Relaxed structures: Sn2GeSi5

In Sn2GeSi5, every Si atom was replaced by C or Pb. Each began in the structure of Sn2GeSi5, and the atoms and the lattice relaxed within its symmetry.

Sn2GeSi5 (Pm), relaxed in PBEsol:
{"group": "Pm", "cell": {"a": 7.019, "b": 4.058, "c": 7.051, "beta": 109.55}, "sites": [["Ge", "1a", 0.3726, 0, 0.1255], ["Si", "1a", 0.2366, 0, 0.7593], ["Si", "1a", 0.7563, 0, 0.2511], ["Si", "1a", 0.8864, 0, 0.6105], ["Si", "1b", 0.2402, 0.5, 0.2358], ["Si", "1b", 0.8818, 0.5, 0.1424], ["Sn", "1b", 0.3581, 0.5, 0.6187], ["Sn", "1b", 0.768, 0.5, 0.7566]]}

Sn2GeSi5 (Pm), relaxed in r2SCAN:
{"group": "Pm", "cell": {"a": 7.043, "b": 4.069, "c": 7.069, "beta": 109.62}, "sites": [["Ge", "1a", 0.3721, 0, 0.1249], ["Si", "1a", 0.2365, 0, 0.7585], ["Si", "1a", 0.7566, 0, 0.2517], ["Si", "1a", 0.8867, 0, 0.6116], ["Si", "1b", 0.2403, 0.5, 0.2362], ["Si", "1b", 0.8818, 0.5, 0.1418], ["Sn", "1b", 0.3585, 0.5, 0.6193], ["Sn", "1b", 0.7676, 0.5, 0.756]]}

Sn2GeSi5 (Pm), relaxed in HISS:
{"group": "Pm", "cell": {"a": 7.0, "b": 4.048, "c": 7.028, "beta": 109.64}, "sites": [["Ge", "1a", 0.3724, 0, 0.125], ["Si", "1a", 0.2371, 0, 0.7583], ["Si", "1a", 0.7561, 0, 0.2516], ["Si", "1a", 0.8862, 0, 0.6123], ["Si", "1b", 0.2409, 0.5, 0.2366], ["Si", "1b", 0.8814, 0.5, 0.1411], ["Sn", "1b", 0.3587, 0.5, 0.6196], ["Sn", "1b", 0.7672, 0.5, 0.7557]]}

Sn2GeC5 (Pm), unstable to distortion according to a learned potential, relaxed in PBEsol (doubtful):
{"group": "Pm", "cell": {"a": 5.989, "b": 2.871, "c": 7.138, "beta": 106.37}, "sites": [["C", "1a", 0.3791, 0, 0.1355], ["C", "1a", 0.463, 0, 0.9845], ["C", "1a", 0.6455, 0, 0.911], ["C", "1b", 0.7815, 0.5, 0.9399], ["C", "1b", 0.9012, 0.5, 0.1524], ["Ge", "1a", 0.1435, 0, 0.2922], ["Sn", "1b", 0.0194, 0.5, 0.7362], ["Sn", "1b", 0.6667, 0.5, 0.3484]]}

Sn2GeC5 (Pm), unstable to distortion according to a learned potential, relaxed in r2SCAN:
{"group": "Pm", "cell": {"a": 6.019, "b": 2.936, "c": 7.33, "beta": 106.01}, "sites": [["C", "1a", 0.3912, 0, 0.1469], ["C", "1a", 0.4744, 0, 0.0003], ["C", "1a", 0.6423, 0, 0.9161], ["C", "1b", 0.7814, 0.5, 0.9424], ["C", "1b", 0.9088, 0.5, 0.1477], ["Ge", "1a", 0.1318, 0, 0.2779], ["Sn", "1b", 0.6746, 0.5, 0.3396], ["Sn", "1b", 0.9955, 0.5, 0.7291]]}

Sn2GeC5 (Pm), unstable to distortion according to a learned potential, relaxed in HISS:
{"group": "Pm", "cell": {"a": 5.941, "b": 2.962, "c": 7.294, "beta": 105.53}, "sites": [["C", "1a", 0.409, 0, 0.1689], ["C", "1a", 0.4821, 0, 0.0156], ["C", "1a", 0.6365, 0, 0.9186], ["C", "1b", 0.7683, 0.5, 0.934], ["C", "1b", 0.909, 0.5, 0.1404], ["Ge", "1a", 0.1149, 0, 0.2532], ["Sn", "1b", 0.6858, 0.5, 0.3403], ["Sn", "1b", 0.9945, 0.5, 0.7289]]}

Sn2GePb5 (Pm), relaxed in r2SCAN:
{"group": "Pm", "cell": {"a": 8.217, "b": 4.727, "c": 8.256, "beta": 109.5}, "sites": [["Ge", "1a", 0.1227, 0, 0.3725], ["Pb", "1a", 0.2393, 0, 0.7266], ["Pb", "1a", 0.6245, 0, 0.8708], ["Pb", "1a", 0.7627, 0, 0.2572], ["Pb", "1b", 0.1245, 0.5, 0.879], ["Pb", "1b", 0.2462, 0.5, 0.2666], ["Sn", "1b", 0.629, 0.5, 0.3818], ["Sn", "1b", 0.7511, 0.5, 0.7455]]}

Sn2GePb5 (Pm), relaxed in HISS:
{"group": "Pm", "cell": {"a": 8.132, "b": 4.691, "c": 8.154, "beta": 109.53}, "sites": [["Ge", "1a", 0.124, 0, 0.3733], ["Pb", "1a", 0.2416, 0, 0.7299], ["Pb", "1a", 0.6263, 0, 0.8724], ["Pb", "1a", 0.7632, 0, 0.2585], ["Pb", "1b", 0.123, 0.5, 0.8768], ["Pb", "1b", 0.2449, 0.5, 0.2641], ["Sn", "1b", 0.6274, 0.5, 0.3797], ["Sn", "1b", 0.7496, 0.5, 0.7454]]}
